Cubic Mg6Tl2N from first principles

Mg6Tl2N was modelled from Mg6In2N (Fm-3m) by replacing In by Tl.

How was it computed?
The geometry is from r2SCAN (our DFT code, 500 eV cutoff) under symmetry constraints. Values from the hybrid HSE06 (our DFT code), PBEsol (our DFT code) and the hybrid HSEsol+SOC (our DFT code) follow a separate relaxation.

Computing times, on virtual CPUs of a shared AMD EPYC server
Method | k-points | One run
r2SCAN (our DFT code) | 6×6×6 | 33 s on 1 CPU
r2SCAN (VASP) | 6×6×6 | not given
PBEsol (our DFT code) | 6×6×6 | 15 s on 1 CPU
r2SCAN+SOC (our DFT code) | 6×6×6 | 47 s on 1 CPU
MS0 (VASP) | 6×6×6 | not given
HSE06 (our DFT code) | 6×6×6 | 37 s on 6 CPUs
HSEsol+SOC (our DFT code) | 6×6×6 | 82 s on 16 CPUs
One run is the wall time to compute the 9-atom cell from scratch, at fixed geometry with those k-points, plus any analysis of its bands, orbitals and charges, which differs between methods.

HSE06 tends to make a metal's bands too wide and its moments too large, so a GGA is often nearer to measurement. HSEsol+SOC tends to make a metal's bands too wide and its moments too large, so a GGA is often nearer to measurement. HSEsol is HSE06's screened hybrid on PBEsol in place of PBE. The density of states is a broadened average over interpolated bands, and can be 20% or more from the value at the Fermi level itself.

Where are the atoms?
data_Mg6Tl2N
_symmetry_space_group_name_H-M 'Fm-3m'
_symmetry_Int_Tables_number 225
_cell_length_a 8.846
_cell_length_b 8.846
_cell_length_c 8.846
_cell_angle_alpha 90
_cell_angle_beta 90
_cell_angle_gamma 90
loop_
_atom_site_label
_atom_site_fract_x
_atom_site_fract_y
_atom_site_fract_z
N1 0 0 0
Mg1 0 0 0.2439
Tl1 0.25 0.25 0.25

What is known of its stability?
At 0 K, r2SCAN finds no imaginary vibration at the zone centre.

What does the calculation predict?
Property | r2SCAN | HSE06 | PBEsol | HSEsol+SOC
Formation energy (eV/atom) | −0.265 | −0.219 | −0.258 | n/a
Volume per atom (Å³) | 19.23 | 19.47 | 19.21 | 18.80
Bulk modulus (GPa) | n/a | 51 | 51 | n/a
Density of states at E_F (states/eV per atom) | 0.41 | 0.38 | 0.44 | 0.38
Highest phonon at Γ (cm⁻¹) | 439 | 431 | 424 | n/a

It has no band gap in r2SCAN. It has none in HSE06 or HSEsol+SOC either.